Relaxed structures: MgF2

Shear strain was applied to MgF2 between [001] and [110]. The strain is the decrease of the right angle between them, in hundredths of a radian. Only the atoms relaxed in the strained cells.

MgF2 (P42/mnm), relaxed in optB88-vdW (SIESTA):
{"group": "P4_2/mnm", "cell": {"a": 4.647, "c": 3.106}, "sites": [["F", "4f", 0.1967, 0.8033, 0.5], ["Mg", "2a", 0, 0, 0]]}

MgF2 (P42/mnm), +1.5% shear strain between [001] and [110], relaxed in PBEsol (VASP):
{"group": "C2/m", "cell": {"a": 6.541, "b": 6.541, "c": 3.055, "beta": 90.86}, "sites": [["F", "4h", 0, 0.1968, 0.5], ["F", "4i", 0.1968, 0.5, 0.0031], ["Mg", "2a", 0, 0, 0], ["Mg", "2d", 0, 0.5, 0.5]]}

MgF2 (P42/mnm), +1.5% shear strain between [001] and [110], relaxed in LDA (GPAW):
{"group": "C2/m", "cell": {"a": 6.444, "b": 6.444, "c": 3.014, "beta": 90.86}, "sites": [["F", "4h", 0, 0.1971, 0.5], ["F", "4i", 0.1971, 0.5, 0.0035], ["Mg", "2a", 0, 0, 0], ["Mg", "2d", 0, 0.5, 0.5]]}

MgF2 (P42/mnm), +1.5% shear strain between [001] and [110], relaxed in optB88-vdW (SIESTA):
{"group": "C2/m", "cell": {"a": 6.572, "b": 6.572, "c": 3.106, "beta": 90.86}, "sites": [["F", "4h", 0, 0.1967, 0.5], ["F", "4i", 0.1967, 0.5, 0.0029], ["Mg", "2a", 0, 0, 0], ["Mg", "2d", 0, 0.5, 0.5]]}

MgF2 (P42/mnm), +3% shear strain between [001] and [110], relaxed in PBEsol (VASP):
{"group": "C2/m", "cell": {"a": 6.542, "b": 6.541, "c": 3.055, "beta": 91.72}, "sites": [["F", "4h", 0, 0.1968, 0.5], ["F", "4i", 0.1968, 0.5, 0.0063], ["Mg", "2a", 0, 0, 0], ["Mg", "2d", 0, 0.5, 0.5]]}

MgF2 (P42/mnm), +3% shear strain between [001] and [110], relaxed in LDA (GPAW):
{"group": "C2/m", "cell": {"a": 6.445, "b": 6.444, "c": 3.014, "beta": 91.72}, "sites": [["F", "4h", 0, 0.1971, 0.5], ["F", "4i", 0.1971, 0.5, 0.007], ["Mg", "2a", 0, 0, 0], ["Mg", "2d", 0, 0.5, 0.5]]}

MgF2 (P42/mnm), +3% shear strain between [001] and [110], relaxed in optB88-vdW (SIESTA):
{"group": "C2/m", "cell": {"a": 6.573, "b": 6.572, "c": 3.106, "beta": 91.72}, "sites": [["F", "4h", 0, 0.1967, 0.5], ["F", "4i", 0.1967, 0.5, 0.0061], ["Mg", "2a", 0, 0, 0], ["Mg", "2d", 0, 0.5, 0.5]]}

MgF2 (P42/mnm), +4.5% shear strain between [001] and [110], relaxed in PBEsol (VASP):
{"group": "C2/m", "cell": {"a": 6.543, "b": 6.541, "c": 3.056, "beta": 92.58}, "sites": [["F", "4h", 0, 0.1968, 0.5], ["F", "4i", 0.1969, 0.5, 0.0094], ["Mg", "2a", 0, 0, 0], ["Mg", "2d", 0, 0.5, 0.5]]}

MgF2 (P42/mnm), +4.5% shear strain between [001] and [110], relaxed in LDA (GPAW):
{"group": "C2/m", "cell": {"a": 6.445, "b": 6.444, "c": 3.014, "beta": 92.58}, "sites": [["F", "4h", 0, 0.1972, 0.5], ["F", "4i", 0.1972, 0.5, 0.0104], ["Mg", "2a", 0, 0, 0], ["Mg", "2d", 0, 0.5, 0.5]]}

MgF2 (P42/mnm), +4.5% shear strain between [001] and [110], relaxed in optB88-vdW (SIESTA):
{"group": "C2/m", "cell": {"a": 6.574, "b": 6.572, "c": 3.107, "beta": 92.58}, "sites": [["F", "4h", 0, 0.1968, 0.5], ["F", "4i", 0.1968, 0.5, 0.0091], ["Mg", "2a", 0, 0, 0], ["Mg", "2d", 0, 0.5, 0.5]]}
